Relaxed structures: Ge7Si3C4

One point defect at a time was put into Ge7Si3C4: C vacancy (site 3 of 4); Ge vacancy (site 5 of 7); Ge interstitial. The perfect cell has 42 atoms. Its lattice was held, and the atoms relaxed.

A neutral C vacancy (site 3 of 4) in Ge7Si3C4 (Cm), 42-atom cell, relaxed in r2SCAN:
41
Lattice="0 6.0406 0 5.2313 3.0203 0 -1.7438 -1.0068 -20.8393" pbc="T T T"
Ge 1.743 5.034 -18.68
Ge 3.488 8.053 -18.681
Ge -0.001 2.013 -18.559
Si 1.771 3.035 -17.588
Si -0.001 6.009 -17.583
Si 3.46 6.056 -17.583
Si 1.752 3.026 -15.244
Si 0 6.031 -15.237
Si 3.479 6.046 -15.237
C 1.741 1.016 -14.689
C 0.006 4.021 -14.689
C 3.484 4.025 -14.688
Ge 1.74 1.011 -12.677
Ge 0 4.023 -12.676
Ge 3.49 4.029 -12.675
Ge -0.002 2.013 -11.494
Ge 1.743 5.038 -11.504
Ge 3.489 8.053 -11.502
Ge -0.106 1.953 -9.034
Ge 1.744 5.157 -9.041
Ge 3.594 7.994 -9.038
C 0 0 -8.533
C 3.487 6.042 -8.533
Ge 1.744 3.017 -7.758
Ge 0.001 6.039 -6.564
Ge 3.487 6.04 -6.564
C -0.299 4.199 -5.845
C 3.789 4.2 -5.845
C 1.744 6.701 -5.845
C -0.013 4.035 -4.439
C 3.502 4.035 -4.44
C 1.744 7.031 -4.438
Ge 0.044 2.039 -3.696
Ge 3.445 2.038 -3.697
Ge 1.744 4.984 -3.696
Ge 0.045 2.04 -1.231
Ge 3.441 2.041 -1.231
Ge 1.745 4.98 -1.231
Si 0.001 6.039 -0.219
Si 3.488 6.042 -0.218
Si 1.743 3.02 -0.074

A neutral C vacancy (site 3 of 4) in Ge7Si3C4 (Cm), 42-atom cell, relaxed in PBEsol:
41
Lattice="0 5.9733 0 5.173 2.9866 0 -1.7243 -0.9955 -21.0106" pbc="T T T"
Ge 3.45 1.992 -18.866
Ge 1.726 4.979 -18.866
Ge 0.001 1.992 -18.781
Si 1.748 3.001 -17.692
Si 0.001 5.949 -17.69
Si 3.428 5.987 -17.69
Si 1.73 2.99 -15.342
Si 0.002 5.97 -15.337
Si 3.447 5.976 -15.337
C 1.724 1.001 -14.804
C 0.005 3.979 -14.804
C 3.45 3.983 -14.802
Ge 1.722 0.999 -12.786
Ge 0.002 3.979 -12.786
Ge 3.45 3.983 -12.783
Ge 0.007 1.995 -11.504
Ge 3.444 1.993 -11.51
Ge 1.724 4.973 -11.51
Ge -0.036 1.97 -9.012
Ge 1.723 5.016 -9.015
Ge 3.482 7.944 -9.016
C -0.001 5.972 -8.611
C 3.447 5.973 -8.611
Ge 1.721 2.985 -7.313
Ge -0.001 5.972 -6.655
Ge 3.447 5.973 -6.655
C -0.135 4.058 -5.999
C 3.582 4.059 -6
C 1.723 6.814 -5.999
C 1.723 1.002 -4.516
C 0.005 3.977 -4.516
C 3.441 3.977 -4.518
Ge 0.017 2 -3.801
Ge 3.429 2.001 -3.801
Ge 1.724 4.956 -3.802
Ge 0.03 2.008 -1.337
Ge 3.418 2.012 -1.338
Ge 1.726 4.941 -1.338
Si 0.003 5.972 -0.229
Si 3.449 5.977 -0.229
Si 1.722 2.986 -0.134

A neutral Ge vacancy (site 5 of 7) in Ge7Si3C4 (Cm), 42-atom cell, relaxed in r2SCAN:
41
Lattice="0 6.0406 0 5.2313 3.0203 0 -1.7438 -1.0068 -20.8393" pbc="T T T"
Ge 0 2.015 -18.665
Ge 1.744 5.034 -18.665
Ge 3.489 2.016 -18.629
Si 0.013 0.008 -17.59
Si 1.732 3.028 -17.59
Si 3.487 6.028 -17.592
Si 0.005 0.004 -15.233
Si 1.74 3.024 -15.233
Si 3.488 6.038 -15.235
C 1.773 1.024 -14.709
C -0.028 4.044 -14.71
C 3.488 3.998 -14.71
Ge 3.486 3.621 -12.669
Ge -0.361 4.229 -12.669
Ge 2.107 7.252 -12.669
Ge 0.004 2.011 -11.638
Ge 1.739 5.034 -11.638
Ge 3.487 8.053 -9.435
Ge 0 2.012 -9.159
Ge 1.743 5.032 -9.159
C 1.723 3.031 -8.579
C 3.487 6.016 -8.58
C 0.02 6.051 -8.579
Ge -0.007 -0.004 -6.621
Ge 1.749 3.016 -6.621
Ge 3.487 6.047 -6.622
C 1.745 1.007 -5.907
C -0.002 4.027 -5.907
C 3.487 4.025 -5.907
C 1.746 1.007 -4.35
C -0.003 4.028 -4.35
C 3.487 4.023 -4.349
Ge 0 2.012 -3.672
Ge 3.488 2.014 -3.665
Ge 1.742 5.034 -3.672
Ge 0.001 2.007 -1.229
Ge 3.494 2.017 -1.224
Ge 1.739 5.037 -1.229
Si 0.002 0.001 -0.158
Si 1.744 3.021 -0.181
Si 3.488 6.04 -0.181

A neutral Ge vacancy (site 5 of 7) in Ge7Si3C4 (Cm), 42-atom cell, relaxed in PBEsol:
41
Lattice="0 5.9733 0 5.173 2.9866 0 -1.7243 -0.9955 -21.0106" pbc="T T T"
Ge -0.001 1.992 -18.829
Ge 3.45 1.993 -18.805
Ge 1.724 4.977 -18.828
Si 0.009 0.006 -17.682
Si 1.716 2.991 -17.682
Si 3.448 5.965 -17.682
Si 0.008 0.005 -15.317
Si 1.717 2.992 -15.317
Si 3.448 5.966 -15.318
C 1.746 1.008 -14.813
C -0.021 3.995 -14.814
C 3.449 3.959 -14.814
Ge 3.449 3.556 -12.773
Ge -0.373 4.196 -12.774
Ge 2.097 7.182 -12.773
Ge 0.002 1.991 -11.693
Ge 1.723 4.977 -11.693
Ge 3.449 7.964 -9.514
Ge 0 1.99 -9.216
Ge 1.724 4.977 -9.216
C 1.714 2.992 -8.644
C 0.011 5.979 -8.644
C 3.449 5.96 -8.644
Ge -0.008 -0.005 -6.684
Ge 1.732 2.982 -6.684
Ge 3.449 5.982 -6.684
C 1.725 0.995 -5.969
C 0 3.982 -5.969
C 3.449 3.981 -5.969
C 1.726 0.996 -4.418
C -0.002 3.983 -4.418
C 3.449 3.98 -4.418
Ge 0 1.991 -3.741
Ge 3.448 1.99 -3.735
Ge 1.724 4.977 -3.741
Ge 0 1.986 -1.294
Ge 3.453 1.994 -1.29
Ge 1.72 4.98 -1.294
Si 0.001 0.001 -0.161
Si 1.723 2.987 -0.174
Si 3.449 5.972 -0.174

A neutral Ge interstitial in Ge7Si3C4 (Cm), 42-atom cell, relaxed in r2SCAN:
43
Lattice="0 6.0406 0 5.2313 3.0203 0 -1.7438 -1.0068 -20.8393" pbc="T T T"
Ge -1.418 4.846 -18.836
Ge 0.185 1.931 -18.655
Ge 1.907 4.914 -18.655
Si 2.113 2.807 -17.659
Si 0.143 5.949 -17.468
Si 3.638 5.962 -17.468
Si 0.159 3.935 -16.186
Ge 2.025 2.857 -15.189
Si -0.292 0.325 -15.123
Si 3.06 6.131 -15.123
C -0.887 4.539 -14.747
C 3.497 4.363 -14.513
C 1.457 6.871 -14.513
Ge 0.281 3.865 -13.289
Ge 3.488 4.032 -12.547
Ge 1.74 7.044 -12.547
Ge 3.77 7.891 -11.619
Ge -0.015 2.211 -11.535
Ge 1.565 4.948 -11.535
Ge 3.504 8.045 -9.176
Ge 0.005 2.026 -9.122
Ge 1.735 5.023 -9.122
C 1.76 3.011 -8.528
C 0.008 6.035 -8.526
C 3.496 6.037 -8.526
Ge 1.791 2.993 -6.561
Ge 0.035 6.021 -6.56
Ge 3.522 6.021 -6.56
C 0.047 4.001 -5.895
C 3.539 3.998 -5.892
C 1.789 7.02 -5.89
C 0.057 3.995 -4.336
C 3.542 3.996 -4.334
C 1.799 7.014 -4.331
Ge 0.065 1.983 -3.654
Ge 1.815 4.992 -3.665
Ge 3.547 8.014 -3.654
Ge 1.909 4.938 -1.281
Ge 0.132 1.969 -1.249
Ge 3.593 7.962 -1.249
Si 0.148 5.956 -0.308
Si 1.879 2.949 -0.183
Si 3.617 5.96 -0.182

A neutral Ge interstitial in Ge7Si3C4 (Cm), 42-atom cell, relaxed in PBEsol:
43
Lattice="0 5.9733 0 5.173 2.9866 0 -1.7243 -0.9955 -21.0106" pbc="T T T"
Ge 0.178 1.956 -18.906
Ge -1.364 4.77 -18.877
Ge 1.844 4.842 -18.905
Si 2.056 2.795 -17.734
Si 3.552 5.766 -17.583
Si 0.232 5.989 -17.583
Si 0.131 3.907 -16.397
Si -0.332 0.429 -15.267
Si 2.911 6.048 -15.267
Ge 2.085 2.779 -15.223
C -1.083 4.609 -15.083
C 3.451 4.408 -14.555
C 1.358 6.755 -14.555
Ge 0.197 3.864 -13.703
Ge 1.61 0.943 -12.596
Ge 3.436 4.106 -12.596
Ge 3.726 7.804 -11.722
Ge 0.01 2.408 -11.535
Ge 1.366 4.758 -11.536
Ge 0.043 1.959 -9.154
Ge 1.773 4.955 -9.155
Ge 3.497 7.936 -9.225
C 1.781 2.953 -8.562
C 0.042 5.938 -8.558
C 3.499 5.954 -8.559
Ge 1.803 2.941 -6.604
Ge 0.062 5.933 -6.601
Ge 3.515 5.939 -6.602
C 0.076 3.937 -5.93
C 3.525 3.94 -5.93
C 1.799 6.925 -5.928
C 0.084 3.934 -4.381
C 3.529 3.938 -4.38
C 1.804 6.92 -4.378
Ge 0.087 1.938 -3.711
Ge 1.812 4.927 -3.713
Ge 3.538 7.916 -3.712
Ge 0.161 1.887 -1.313
Ge 1.882 4.887 -1.325
Ge 3.621 7.877 -1.314
Si 1.889 2.888 -0.233
Si 0.174 5.874 -0.205
Si 3.616 5.882 -0.232

A neutral Ge interstitial in Ge7Si3C4 (Cm), 42-atom cell, relaxed in r2SCAN+D3(BJ):
43
Lattice="0 6.0048 0 5.2003 3.0024 0 -1.7334 -1.0008 -20.8022" pbc="T T T"
Ge -1.402 4.812 -18.786
Ge 0.178 1.926 -18.638
Ge 1.888 4.888 -18.638
Si 2.094 2.794 -17.622
Si 0.153 5.934 -17.429
Si 3.605 5.907 -17.429
Si 0.159 3.911 -16.18
Ge 2.037 2.827 -15.162
Si -0.287 0.332 -15.093
Si 3.036 6.087 -15.093
C -0.899 4.522 -14.749
C 3.481 4.34 -14.47
C 1.448 6.825 -14.47
Ge 0.332 3.811 -13.375
Ge 1.721 0.998 -12.503
Ge 3.464 4.015 -12.504
Ge 3.776 7.828 -11.586
Ge -0.025 2.26 -11.506
Ge 1.497 4.896 -11.506
Ge 3.481 7.998 -9.154
Ge 0.004 2.012 -9.102
Ge 1.726 4.995 -9.102
C 1.749 2.993 -8.508
C 0.006 6 -8.505
C 3.474 6.002 -8.505
Ge 1.78 2.976 -6.547
Ge 0.034 5.986 -6.546
Ge 3.5 5.985 -6.546
C 0.046 3.977 -5.884
C 3.517 3.975 -5.881
C 1.778 6.979 -5.879
C 0.056 3.971 -4.325
C 3.521 3.973 -4.322
C 1.788 6.973 -4.319
Ge 1.802 4.964 -3.658
Ge 0.063 1.97 -3.648
Ge 3.526 7.968 -3.648
Ge 0.134 1.951 -1.254
Ge 1.896 4.91 -1.284
Ge 3.579 7.915 -1.255
Si 0.15 5.919 -0.29
Si 1.871 2.928 -0.186
Si 3.6 5.923 -0.185
